Relaxed structures: YPd2Si2

In YPd2Si2, every Y atom was replaced by Ca or La. Each began in the structure of YPd2Si2, and the atoms and the lattice relaxed within its symmetry.

YPd2Si2 (I4/mmm), relaxed in PBE (VASP):
{"group": "I4/mmm", "cell": {"a": 4.149, "c": 9.995}, "sites": [["Pd", "4d", 0, 0.5, 0.25], ["Si", "4e", 0, 0, 0.3835], ["Y", "2a", 0, 0, 0]]}

YPd2Si2 (I4/mmm), relaxed in LAK (VASP):
{"group": "I4/mmm", "cell": {"a": 4.163, "c": 10.092}, "sites": [["Pd", "4d", 0, 0.5, 0.25], ["Si", "4e", 0, 0, 0.3856], ["Y", "2a", 0, 0, 0]]}

CaPd2Si2 (I4/mmm), relaxed in PBE (VASP):
{"group": "I4/mmm", "cell": {"a": 4.226, "c": 9.909}, "sites": [["Ca", "2a", 0, 0, 0], ["Pd", "4d", 0, 0.5, 0.25], ["Si", "4e", 0, 0, 0.3792]]}

CaPd2Si2 (I4/mmm), relaxed in LAK (VASP):
{"group": "I4/mmm", "cell": {"a": 4.237, "c": 9.947}, "sites": [["Ca", "2a", 0, 0, 0], ["Pd", "4d", 0, 0.5, 0.25], ["Si", "4e", 0, 0, 0.382]]}

LaPd2Si2 (I4/mmm), relaxed in LDA (GPAW):
{"group": "I4/mmm", "cell": {"a": 4.216, "c": 9.842}, "sites": [["La", "2a", 0, 0, 0], ["Pd", "4d", 0, 0.5, 0.25], ["Si", "4e", 0, 0, 0.3785]]}

LaPd2Si2 (I4/mmm), relaxed in LAK (VASP):
{"group": "I4/mmm", "cell": {"a": 4.344, "c": 10.042}, "sites": [["La", "2a", 0, 0, 0], ["Pd", "4d", 0, 0.5, 0.25], ["Si", "4e", 0, 0, 0.3813]]}

CaPd2Si2 (I4/mmm), held on the lattice of YPd2Si2, relaxed in PBE (VASP):
{"group": "I4/mmm", "cell": {"a": 4.149, "c": 9.995}, "sites": [["Ca", "2a", 0, 0, 0], ["Pd", "4d", 0, 0.5, 0.25], ["Si", "4e", 0, 0, 0.3813]]}

CaPd2Si2 (I4/mmm), held on the lattice of YPd2Si2, relaxed in LAK (VASP):
{"group": "I4/mmm", "cell": {"a": 4.163, "c": 10.092}, "sites": [["Ca", "2a", 0, 0, 0], ["Pd", "4d", 0, 0.5, 0.25], ["Si", "4e", 0, 0, 0.384]]}
